Relaxed structures: Zn3SeTe2

Biaxial strain was applied to Zn3SeTe2 in the (0001) plane. Positive strain is tensile. The atoms and the rest of the lattice relaxed, so that the only stress is the imposed one.

Zn3SeTe2 (P3m1), -2% biaxial strain in the (0001) plane, relaxed in r2SCAN (VASP):
{"group": "P3m1", "cell": {"a": 4.13, "c": 20.983}, "sites": [["Se", "1b", "1/3", "2/3", 0.1183], ["Se", "1c", "2/3", "1/3", 0.9643], ["Te", "1b", "1/3", "2/3", 0.4536], ["Te", "1b", "1/3", "2/3", 0.7995], ["Te", "1c", "2/3", "1/3", 0.2808], ["Te", "1c", "2/3", "1/3", 0.6265], ["Zn", "1b", "1/3", "2/3", 0.0009], ["Zn", "1b", "1/3", "2/3", 0.3284], ["Zn", "1b", "1/3", "2/3", 0.6742], ["Zn", "1c", "2/3", "1/3", 0.1548], ["Zn", "1c", "2/3", "1/3", 0.5013], ["Zn", "1c", "2/3", "1/3", 0.8474]]}

Zn3SeTe2 (P3m1), -2% biaxial strain in the (0001) plane, relaxed in PBEsol (VASP):
{"group": "P3m1", "cell": {"a": 4.102, "c": 20.872}, "sites": [["Se", "1b", "1/3", "2/3", 0.1182], ["Se", "1c", "2/3", "1/3", 0.9644], ["Te", "1b", "1/3", "2/3", 0.4536], ["Te", "1b", "1/3", "2/3", 0.7994], ["Te", "1c", "2/3", "1/3", 0.2806], ["Te", "1c", "2/3", "1/3", 0.6265], ["Zn", "1b", "1/3", "2/3", 0.0008], ["Zn", "1b", "1/3", "2/3", 0.3285], ["Zn", "1b", "1/3", "2/3", 0.6744], ["Zn", "1c", "2/3", "1/3", 0.1546], ["Zn", "1c", "2/3", "1/3", 0.5015], ["Zn", "1c", "2/3", "1/3", 0.8475]]}

Zn3SeTe2 (P3m1), -1% biaxial strain in the (0001) plane, relaxed in r2SCAN (VASP):
{"group": "P3m1", "cell": {"a": 4.172, "c": 20.867}, "sites": [["Se", "1b", "1/3", "2/3", 0.1187], ["Se", "1c", "2/3", "1/3", 0.9647], ["Te", "1b", "1/3", "2/3", 0.4541], ["Te", "1b", "1/3", "2/3", 0.7999], ["Te", "1c", "2/3", "1/3", 0.2813], ["Te", "1c", "2/3", "1/3", 0.627], ["Zn", "1b", "1/3", "2/3", 0.0006], ["Zn", "1b", "1/3", "2/3", 0.3279], ["Zn", "1b", "1/3", "2/3", 0.6737], ["Zn", "1c", "2/3", "1/3", 0.1545], ["Zn", "1c", "2/3", "1/3", 0.5008], ["Zn", "1c", "2/3", "1/3", 0.8469]]}

Zn3SeTe2 (P3m1), -1% biaxial strain in the (0001) plane, relaxed in PBEsol (VASP):
{"group": "P3m1", "cell": {"a": 4.144, "c": 20.747}, "sites": [["Se", "1b", "1/3", "2/3", 0.1187], ["Se", "1c", "2/3", "1/3", 0.9648], ["Te", "1b", "1/3", "2/3", 0.4541], ["Te", "1b", "1/3", "2/3", 0.7999], ["Te", "1c", "2/3", "1/3", 0.2811], ["Te", "1c", "2/3", "1/3", 0.627], ["Zn", "1b", "1/3", "2/3", 0.0004], ["Zn", "1b", "1/3", "2/3", 0.328], ["Zn", "1b", "1/3", "2/3", 0.6739], ["Zn", "1c", "2/3", "1/3", 0.1542], ["Zn", "1c", "2/3", "1/3", 0.501], ["Zn", "1c", "2/3", "1/3", 0.847]]}

Zn3SeTe2 (P3m1), +1% biaxial strain in the (0001) plane, relaxed in r2SCAN (VASP):
{"group": "P3m1", "cell": {"a": 4.256, "c": 20.65}, "sites": [["Se", "1b", "1/3", "2/3", 0.1194], ["Se", "1c", "2/3", "1/3", 0.9655], ["Te", "1b", "1/3", "2/3", 0.455], ["Te", "1b", "1/3", "2/3", 0.8009], ["Te", "1c", "2/3", "1/3", 0.282], ["Te", "1c", "2/3", "1/3", 0.6279], ["Zn", "1b", "1/3", "2/3", 0], ["Zn", "1b", "1/3", "2/3", 0.3269], ["Zn", "1b", "1/3", "2/3", 0.6728], ["Zn", "1c", "2/3", "1/3", 0.1535], ["Zn", "1c", "2/3", "1/3", 0.4999], ["Zn", "1c", "2/3", "1/3", 0.8462]]}

Zn3SeTe2 (P3m1), +1% biaxial strain in the (0001) plane, relaxed in PBEsol (VASP):
{"group": "P3m1", "cell": {"a": 4.228, "c": 20.509}, "sites": [["Se", "1b", "1/3", "2/3", 0.1195], ["Se", "1c", "2/3", "1/3", 0.9656], ["Te", "1b", "1/3", "2/3", 0.455], ["Te", "1b", "1/3", "2/3", 0.8009], ["Te", "1c", "2/3", "1/3", 0.2821], ["Te", "1c", "2/3", "1/3", 0.628], ["Zn", "1b", "1/3", "2/3", 0.327], ["Zn", "1b", "1/3", "2/3", 0.6729], ["Zn", "1b", "1/3", "2/3", 0.9997], ["Zn", "1c", "2/3", "1/3", 0.1535], ["Zn", "1c", "2/3", "1/3", 0.4999], ["Zn", "1c", "2/3", "1/3", 0.8461]]}

Zn3SeTe2 (P3m1), +2% biaxial strain in the (0001) plane, relaxed in r2SCAN (VASP):
{"group": "P3m1", "cell": {"a": 4.298, "c": 20.546}, "sites": [["Se", "1b", "1/3", "2/3", 0.1197], ["Se", "1c", "2/3", "1/3", 0.9659], ["Te", "1b", "1/3", "2/3", 0.4552], ["Te", "1b", "1/3", "2/3", 0.8014], ["Te", "1c", "2/3", "1/3", 0.2823], ["Te", "1c", "2/3", "1/3", 0.6283], ["Zn", "1b", "1/3", "2/3", 0.3261], ["Zn", "1b", "1/3", "2/3", 0.6724], ["Zn", "1b", "1/3", "2/3", 0.9999], ["Zn", "1c", "2/3", "1/3", 0.1532], ["Zn", "1c", "2/3", "1/3", 0.4995], ["Zn", "1c", "2/3", "1/3", 0.8459]]}

Zn3SeTe2 (P3m1), +2% biaxial strain in the (0001) plane, relaxed in PBEsol (VASP):
{"group": "P3m1", "cell": {"a": 4.27, "c": 20.394}, "sites": [["Se", "1b", "1/3", "2/3", 0.1199], ["Se", "1c", "2/3", "1/3", 0.966], ["Te", "1b", "1/3", "2/3", 0.4554], ["Te", "1b", "1/3", "2/3", 0.8014], ["Te", "1c", "2/3", "1/3", 0.2825], ["Te", "1c", "2/3", "1/3", 0.6284], ["Zn", "1b", "1/3", "2/3", 0.3264], ["Zn", "1b", "1/3", "2/3", 0.6724], ["Zn", "1b", "1/3", "2/3", 0.9995], ["Zn", "1c", "2/3", "1/3", 0.153], ["Zn", "1c", "2/3", "1/3", 0.4994], ["Zn", "1c", "2/3", "1/3", 0.8457]]}

Zn3SeTe2 (P3m1), +2% biaxial strain in the (0001) plane, other dimensions held, relaxed in r2SCAN (VASP):
{"group": "P3m1", "cell": {"a": 4.298, "c": 20.757}, "sites": [["Se", "1b", "1/3", "2/3", 0.1193], ["Se", "1c", "2/3", "1/3", 0.9654], ["Te", "1b", "1/3", "2/3", 0.4552], ["Te", "1b", "1/3", "2/3", 0.8011], ["Te", "1c", "2/3", "1/3", 0.2823], ["Te", "1c", "2/3", "1/3", 0.6281], ["Zn", "1b", "1/3", "2/3", 0.3268], ["Zn", "1b", "1/3", "2/3", 0.6726], ["Zn", "1b", "1/3", "2/3", 0], ["Zn", "1c", "2/3", "1/3", 0.1535], ["Zn", "1c", "2/3", "1/3", 0.4998], ["Zn", "1c", "2/3", "1/3", 0.846]]}

Zn3SeTe2 (P3m1), +2% biaxial strain in the (0001) plane, other dimensions held, relaxed in PBEsol (VASP):
{"group": "P3m1", "cell": {"a": 4.27, "c": 20.625}, "sites": [["Se", "1b", "1/3", "2/3", 0.1195], ["Se", "1c", "2/3", "1/3", 0.9654], ["Te", "1b", "1/3", "2/3", 0.4552], ["Te", "1b", "1/3", "2/3", 0.801], ["Te", "1c", "2/3", "1/3", 0.2823], ["Te", "1c", "2/3", "1/3", 0.6281], ["Zn", "1b", "1/3", "2/3", 0.3268], ["Zn", "1b", "1/3", "2/3", 0.6728], ["Zn", "1b", "1/3", "2/3", 0.9997], ["Zn", "1c", "2/3", "1/3", 0.1536], ["Zn", "1c", "2/3", "1/3", 0.4998], ["Zn", "1c", "2/3", "1/3", 0.8458]]}
